Relaxed structures: Sb3Se4

In Sb3Se4, every Se atom was replaced by S or Te. Each began in the structure of Sb3Se4, and the atoms and the lattice relaxed within its symmetry.

Sb3Se4 (P63/m), unstable to distortion according to a learned potential, relaxed in r2SCAN (our DFT code):
{"group": "P6_3/m", "cell": {"a": 10.812, "c": 3.934}, "sites": [["Sb", "6h", 0.1116, 0.6676, 0.75], ["Se", "2c", "1/3", "2/3", 0.25], ["Se", "6h", 0.0379, 0.2836, 0.75]]}

Sb3Se4 (P63/m), unstable to distortion according to a learned potential, relaxed in PBEsol (VASP):
{"group": "P6_3/m", "cell": {"a": 10.566, "c": 3.877}, "sites": [["Sb", "6h", 0.106, 0.6583, 0.75], ["Se", "2c", "1/3", "2/3", 0.25], ["Se", "6h", 0.0399, 0.2794, 0.75]]}

Sb3Se4 (P63/m), unstable to distortion according to a learned potential, relaxed in SG4 (VASP):
{"group": "P6_3/m", "cell": {"a": 10.498, "c": 3.842}, "sites": [["Sb", "6h", 0.1036, 0.6547, 0.75], ["Se", "2c", "1/3", "2/3", 0.25], ["Se", "6h", 0.042, 0.28, 0.75]]}

Sb3Se4 (P63/m), unstable to distortion according to a learned potential, relaxed in HSE06 (our DFT code):
{"group": "P6_3/m", "cell": {"a": 10.748, "c": 3.902}, "sites": [["Sb", "6h", 0.1096, 0.6654, 0.75], ["Se", "2c", "1/3", "2/3", 0.25], ["Se", "6h", 0.0397, 0.2846, 0.75]]}

Sb3Se4 (P63/m), unstable to distortion according to a learned potential, relaxed in HSEsol (our DFT code):
{"group": "P6_3/m", "cell": {"a": 10.592, "c": 3.847}, "sites": [["Sb", "6h", 0.1057, 0.6611, 0.75], ["Se", "2c", "1/3", "2/3", 0.25], ["Se", "6h", 0.0409, 0.2822, 0.75]]}

Sb3S4 (P63/m), unstable to distortion according to a learned potential, relaxed in r2SCAN (our DFT code):
{"group": "P6_3/m", "cell": {"a": 10.425, "c": 3.755}, "sites": [["S", "2c", "1/3", "2/3", 0.25], ["S", "6h", 0.0394, 0.2855, 0.75], ["Sb", "6h", 0.109, 0.6705, 0.75]]}

Sb3S4 (P63/m), unstable to distortion according to a learned potential, relaxed in PBEsol (VASP):
{"group": "P6_3/m", "cell": {"a": 10.243, "c": 3.704}, "sites": [["S", "2c", "1/3", "2/3", 0.25], ["S", "6h", 0.0405, 0.283, 0.75], ["Sb", "6h", 0.1061, 0.6639, 0.75]]}

Sb3S4 (P63/m), unstable to distortion according to a learned potential, relaxed in SG4 (VASP):
{"group": "P6_3/m", "cell": {"a": 10.192, "c": 3.673}, "sites": [["S", "2c", "1/3", "2/3", 0.25], ["S", "6h", 0.0425, 0.284, 0.75], ["Sb", "6h", 0.1045, 0.6613, 0.75]]}

Sb3S4 (P63/m), unstable to distortion according to a learned potential, relaxed in HSE06 (our DFT code):
{"group": "P6_3/m", "cell": {"a": 10.378, "c": 3.724}, "sites": [["S", "2c", "1/3", "2/3", 0.25], ["S", "6h", 0.0416, 0.2875, 0.75], ["Sb", "6h", 0.1078, 0.6691, 0.75]]}

Sb3S4 (P63/m), unstable to distortion according to a learned potential, relaxed in HSEsol (our DFT code):
{"group": "P6_3/m", "cell": {"a": 10.244, "c": 3.683}, "sites": [["S", "2c", "1/3", "2/3", 0.25], ["S", "6h", 0.0421, 0.2855, 0.75], ["Sb", "6h", 0.1053, 0.666, 0.75]]}

Sb3Te4 (P63/m), unstable to distortion according to a learned potential, relaxed in r2SCAN (our DFT code):
{"group": "P6_3/m", "cell": {"a": 11.297, "c": 4.466}, "sites": [["Sb", "6h", 0.1263, 0.6705, 0.75], ["Te", "2c", "1/3", "2/3", 0.25], ["Te", "6h", 0.0353, 0.2918, 0.75]]}

Sb3Te4 (P63/m), unstable to distortion according to a learned potential, relaxed in PBEsol (VASP):
{"group": "P6_3/m", "cell": {"a": 10.999, "c": 4.26}, "sites": [["Sb", "6h", 0.1099, 0.6511, 0.75], ["Te", "2c", "1/3", "2/3", 0.25], ["Te", "6h", 0.0378, 0.2812, 0.75]]}

Sb3Te4 (P63/m), unstable to distortion according to a learned potential, relaxed in SG4 (VASP):
{"group": "P6_3/m", "cell": {"a": 10.968, "c": 4.095}, "sites": [["Sb", "6h", 0.0985, 0.6406, 0.75], ["Te", "2c", "1/3", "2/3", 0.25], ["Te", "6h", 0.0478, 0.2793, 0.75]]}

Sb3Te4 (P63/m), unstable to distortion according to a learned potential, relaxed in HSE06 (our DFT code):
{"group": "P6_3/m", "cell": {"a": 11.119, "c": 4.455}, "sites": [["Sb", "6h", 0.1227, 0.666, 0.75], ["Te", "2c", "1/3", "2/3", 0.25], ["Te", "6h", 0.0349, 0.2908, 0.75]]}

Sb3Te4 (P63/m), unstable to distortion according to a learned potential, relaxed in HSEsol (our DFT code):
{"group": "P6_3/m", "cell": {"a": 11.072, "c": 4.237}, "sites": [["Sb", "6h", 0.1126, 0.6561, 0.75], ["Te", "2c", "1/3", "2/3", 0.25], ["Te", "6h", 0.037, 0.2858, 0.75]]}

Sb3Te4 (P63/m), held on the lattice of Sb3Se4, relaxed in r2SCAN (our DFT code):
{"group": "P6_3/m", "cell": {"a": 10.813, "c": 3.935}, "sites": [["Sb", "6h", 0.0939, 0.638, 0.75], ["Te", "2c", "1/3", "2/3", 0.25], ["Te", "6h", 0.0503, 0.2736, 0.75]]}

Sb3Te4 (P63/m), held on the lattice of Sb3Se4, relaxed in PBEsol (VASP):
{"group": "P6_3/m", "cell": {"a": 10.569, "c": 3.876}, "sites": [["Sb", "6h", 0.0925, 0.6315, 0.75], ["Te", "2c", "1/3", "2/3", 0.25], ["Te", "6h", 0.0502, 0.2673, 0.75]]}

Sb3Te4 (P63/m), held on the lattice of Sb3Se4, relaxed in SG4 (VASP):
{"group": "P6_3/m", "cell": {"a": 10.498, "c": 3.842}, "sites": [["Sb", "6h", 0.0922, 0.6296, 0.75], ["Te", "2c", "1/3", "2/3", 0.25], ["Te", "6h", 0.0508, 0.2666, 0.75]]}

Sb3Te4 (P63/m), held on the lattice of Sb3Se4, relaxed in HSE06 (our DFT code):
{"group": "P6_3/m", "cell": {"a": 10.748, "c": 3.9}, "sites": [["Sb", "6h", 0.0937, 0.6373, 0.75], ["Te", "2c", "1/3", "2/3", 0.25], ["Te", "6h", 0.0521, 0.2749, 0.75]]}

Sb3Te4 (P63/m), held on the lattice of Sb3Se4, relaxed in HSEsol (our DFT code):
{"group": "P6_3/m", "cell": {"a": 10.59, "c": 3.848}, "sites": [["Sb", "6h", 0.0928, 0.6349, 0.75], ["Te", "2c", "1/3", "2/3", 0.25], ["Te", "6h", 0.0522, 0.2725, 0.75]]}
